Relaxed structures: Rh3Bi2S2

One point defect at a time was put into Rh3Bi2S2: Rh vacancy; Bi vacancy (6-fold site). The perfect cell has 28 atoms. Its lattice was held, and the atoms relaxed.

Rh3Bi2S2 (R-3m), relaxed in r2SCAN+SOC:
{"group": "R-3m", "cell": {"a": 5.914, "c": 13.447}, "sites": [["Bi", "3a", 0, 0, 0], ["Bi", "3b", 0, 0, 0.5], ["Rh", "9d", 0, 0.5, 0.5], ["S", "6c", 0, 0, 0.2827]]}

A neutral Rh vacancy in Rh3Bi2S2 (R-3m), 28-atom cell, relaxed in r2SCAN:
{"group": "C2/m", "cell": {"a": 11.242, "b": 11.819, "c": 8.156, "beta": 94.16}, "sites": [["Bi", "4g", 0, 0.2552, 0], ["Bi", "4h", 0, 0.2469, 0.5], ["Bi", "4i", 0.2321, 0, 0.019], ["Bi", "4i", 0.2382, 0, 0.5017], ["Rh", "2b", 0, 0.5, 0], ["Rh", "4f", 0.25, 0.25, 0.5], ["Rh", "8j", 0.1133, 0.1231, 0.7669], ["Rh", "8j", 0.1242, 0.3736, 0.7482], ["S", "4i", 0.0344, 0.5, 0.2817], ["S", "4i", 0.0483, 0, 0.2538], ["S", "8j", 0.2222, 0.2582, 0.2181]]}

A neutral Rh vacancy in Rh3Bi2S2 (R-3m), 28-atom cell, relaxed in PBEsol:
{"group": "C2/m", "cell": {"a": 11.19, "b": 11.662, "c": 8.081, "beta": 93.42}, "sites": [["Bi", "4g", 0, 0.2534, 0], ["Bi", "4h", 0, 0.248, 0.5], ["Bi", "4i", 0.2324, 0, 0.0165], ["Bi", "4i", 0.2375, 0, 0.4997], ["Rh", "2b", 0, 0.5, 0], ["Rh", "4f", 0.25, 0.25, 0.5], ["Rh", "8j", 0.1154, 0.1244, 0.7624], ["Rh", "8j", 0.1244, 0.3747, 0.7491], ["S", "4i", 0.0357, 0.5, 0.2824], ["S", "4i", 0.0457, 0, 0.2552], ["S", "8j", 0.2201, 0.256, 0.2171]]}

A neutral Rh vacancy in Rh3Bi2S2 (R-3m), 28-atom cell, relaxed in r2SCAN+SOC:
{"group": "C2/m", "cell": {"a": 11.27, "b": 11.829, "c": 8.169, "beta": 94.02}, "sites": [["Bi", "4g", 0, 0.2554, 0], ["Bi", "4h", 0, 0.2468, 0.5], ["Bi", "4i", 0.2326, 0, 0.0185], ["Bi", "4i", 0.2374, 0, 0.5012], ["Rh", "2b", 0, 0.5, 0], ["Rh", "4f", 0.25, 0.25, 0.5], ["Rh", "8j", 0.1129, 0.1228, 0.7682], ["Rh", "8j", 0.1239, 0.3732, 0.7482], ["S", "4i", 0.0338, 0.5, 0.2815], ["S", "4i", 0.048, 0, 0.253], ["S", "8j", 0.2233, 0.2585, 0.2186]]}

A neutral Bi vacancy (6-fold site) in Rh3Bi2S2 (R-3m), 28-atom cell, relaxed in r2SCAN:
{"group": "R-3m", "cell": {"a": 11.819, "c": 13.402}, "sites": [["Bi", "3b", 0, 0, 0.5], ["Bi", "9d", 0, 0.5, 0.5], ["Bi", "9e", 0, 0.5, 0], ["Rh", "18g", 0, 0.25, 0.5], ["Rh", "18h", 0.0836, 0.1672, 0.1745], ["S", "6c", 0, 0, 0.2851], ["S", "18h", 0.0081, 0.504, 0.7177]]}

A neutral Bi vacancy (6-fold site) in Rh3Bi2S2 (R-3m), 28-atom cell, relaxed in PBEsol:
{"group": "R-3m", "cell": {"a": 11.662, "c": 13.406}, "sites": [["Bi", "3b", 0, 0, 0.5], ["Bi", "9d", 0, 0.5, 0.5], ["Bi", "9e", 0, 0.5, 0], ["Rh", "18g", 0, 0.2496, 0.5], ["Rh", "18h", 0.0835, 0.167, 0.1735], ["S", "6c", 0, 0, 0.2856], ["S", "18h", 0.0081, 0.5041, 0.7169]]}

A neutral Bi vacancy (6-fold site) in Rh3Bi2S2 (R-3m), 28-atom cell, relaxed in r2SCAN+SOC:
{"group": "R-3m", "cell": {"a": 11.829, "c": 13.447}, "sites": [["Bi", "3b", 0, 0, 0.5], ["Bi", "9d", 0, 0.5, 0.5], ["Bi", "9e", 0, 0.5, 0], ["Rh", "18g", 0, 0.2506, 0.5], ["Rh", "18h", 0.0835, 0.1669, 0.1752], ["S", "6c", 0, 0, 0.2854], ["S", "18h", 0.0089, 0.5044, 0.7186]]}
